Relaxed structures: PtMn

A uniaxial stress strained PtMn along [001]. Positive strain is tensile. The atoms and the rest of the lattice relaxed, so that the only stress is the imposed one.

PtMn (P4/mmm), +1% uniaxial strain along [001], spin-polarized, relaxed in PBEsol (VASP) (doubtful: the run may have ended in a false, metastable or unconverged electronic or spin state):
{"group": "P4/mmm", "cell": {"a": 2.732, "c": 3.733}, "sites": [["Mn", "1a", 0, 0, 0], ["Pt", "1d", 0.5, 0.5, 0.5]]}

PtMn (P4/mmm), +2% uniaxial strain along [001], spin-polarized, relaxed in PBEsol (VASP) (doubtful: the run may have ended in a false, metastable or unconverged electronic or spin state):
{"group": "P4/mmm", "cell": {"a": 2.723, "c": 3.77}, "sites": [["Mn", "1a", 0, 0, 0], ["Pt", "1d", 0.5, 0.5, 0.5]]}

PtMn (P4/mmm), +3% uniaxial strain along [001], spin-polarized, relaxed in PBEsol (VASP) (doubtful: the run may have ended in a false, metastable or unconverged electronic or spin state):
{"group": "P4/mmm", "cell": {"a": 2.714, "c": 3.807}, "sites": [["Mn", "1a", 0, 0, 0], ["Pt", "1d", 0.5, 0.5, 0.5]]}

PtMn (P4/mmm), +3% uniaxial strain along [001], other dimensions held, spin-polarized, relaxed in PBEsol (VASP) (doubtful: the run may have ended in a false, metastable or unconverged electronic or spin state):
{"group": "P4/mmm", "cell": {"a": 2.742, "c": 3.807}, "sites": [["Mn", "1a", 0, 0, 0], ["Pt", "1d", 0.5, 0.5, 0.5]]}
